Relaxed structures: HgZnSe2

Superlattices of HgZnSe2 and HgZnS2 were built with (0001) interfaces. Each has n planes of Se and then n of S, and n was varied. Indices refer to the conventional cell of the ordered crystal (R3m). On the cubic axes of the simpler crystal in which Zn and Hg aren't told apart, (0001) is of the type {111}. Each stands free: its atoms and lattice relaxed, so the two kinds of layer share one in-plane lattice. The two pure crystals are given unstrained, in the same structure.

HgZnSeS (R3m), 1 + 1 superlattice, relaxed in PBE (VASP):
{"group": "R3m", "cell": {"a": 4.112, "c": 20.622}, "sites": [["Hg", "3a", 0, 0, 0.993], ["S", "3a", 0, 0, 0.8691], ["Se", "3a", 0, 0, 0.384], ["Zn", "3a", 0, 0, 0.5039]]}

HgZnSeS (R3m), 2 + 2 superlattice, relaxed in PBE (VASP):
{"group": "R3m", "cell": {"a": 4.131, "c": 40.928}, "sites": [["Hg", "3a", 0, 0, 0.5021], ["Hg", "3a", 0, 0, 0.995], ["S", "3a", 0, 0, 0.1926], ["S", "3a", 0, 0, 0.9326], ["Se", "3a", 0, 0, 0.4366], ["Se", "3a", 0, 0, 0.6904], ["Zn", "3a", 0, 0, 0.2499], ["Zn", "3a", 0, 0, 0.7508]]}

HgZnSeS (P3m1), 3 + 3 superlattice, relaxed in PBE (VASP):
{"group": "P3m1", "cell": {"a": 4.124, "c": 20.533}, "sites": [["Hg", "1a", 0, 0, 0.3327], ["Hg", "1b", "1/3", "2/3", 0.9864], ["Hg", "1c", "2/3", "1/3", 0.668], ["S", "1a", 0, 0, 0.7158], ["S", "1b", "1/3", "2/3", 0.8621], ["S", "1c", "2/3", "1/3", 0.5424], ["Se", "1a", 0, 0, 0.203], ["Se", "1b", "1/3", "2/3", 0.3901], ["Se", "1c", "2/3", "1/3", 0.0443], ["Zn", "1a", 0, 0, 0.8299], ["Zn", "1b", "1/3", "2/3", 0.5108], ["Zn", "1c", "2/3", "1/3", 0.1645]]}

HgZnSeS (R3m), 4 + 4 superlattice, relaxed in PBE (VASP):
{"group": "R3m", "cell": {"a": 4.131, "c": 81.866}, "sites": [["Hg", "3a", 0, 0, 0.2494], ["Hg", "3a", 0, 0, 0.5027], ["Hg", "3a", 0, 0, 0.7492], ["Hg", "3a", 0, 0, 0.9958], ["S", "3a", 0, 0, 0.218], ["S", "3a", 0, 0, 0.5946], ["S", "3a", 0, 0, 0.848], ["S", "3a", 0, 0, 0.9646], ["Se", "3a", 0, 0, 0.0969], ["Se", "3a", 0, 0, 0.3436], ["Se", "3a", 0, 0, 0.47], ["Se", "3a", 0, 0, 0.7167], ["Zn", "3a", 0, 0, 0.1271], ["Zn", "3a", 0, 0, 0.3737], ["Zn", "3a", 0, 0, 0.6232], ["Zn", "3a", 0, 0, 0.8766]]}
